Crystal record: Ta3NbGe2Se2 (C2)

Ta3NbGe2Se2 was modelled from Nb2GeSe (Imm2; itself made from NbP by substitution) by replacing 75% of the Nb by Ta in an ordered pattern.

Method
Structure relaxed by PBE in the program GPAW. Relaxed separately: the machine-learned potential PET-MAD-S 1.6.

Computing times, on virtual CPUs of a shared server
Method | k-points | One run
PBE (GPAW) | 9×8×9 | 2.6 min on 8 CPUs
PET-MAD-S 1.6 | n/a | under 1 s on 1 CPU
One run is the wall time to compute the 8-atom cell from scratch, at fixed geometry with those k-points, plus any analysis of its bands, orbitals and charges, which differs between methods.

Properties
Property | Method and value
Formation energy (eV/atom) | PBE gives −0.380, PET-MAD-S 1.6 gives −0.444
Volume per atom (Å³) | PBE gives 17.75, PET-MAD-S 1.6 gives 17.50
Bulk modulus (GPa) | PET-MAD-S 1.6 gives 168

It has no band gap in PBE.

Stability
At 0 K, PET-MAD-S 1.6 finds no imaginary vibration in a supercell of 64 atoms.

Structure
{"space_group": "C2 (No. 5)", "abc_angstrom": [4.938, 11.654, 4.938], "angles": [90, 92.08, 90], "sites": [["Ge", "2b", 0, 0.9182, 0.5], ["Ge", "2a", 0, 0.4181, 0], ["Se", "4c", 0.2515, 0.1676, 0.2502], ["Ta", "4c", 0.2485, 0.2523, 0.7492], ["Ta", "2b", 0, 0.4958, 0.5], ["Nb", "2a", 0, 0.9976, 0]]}

Nb has 4 Ge at 2.64 and 2 Se at 2.62 Å.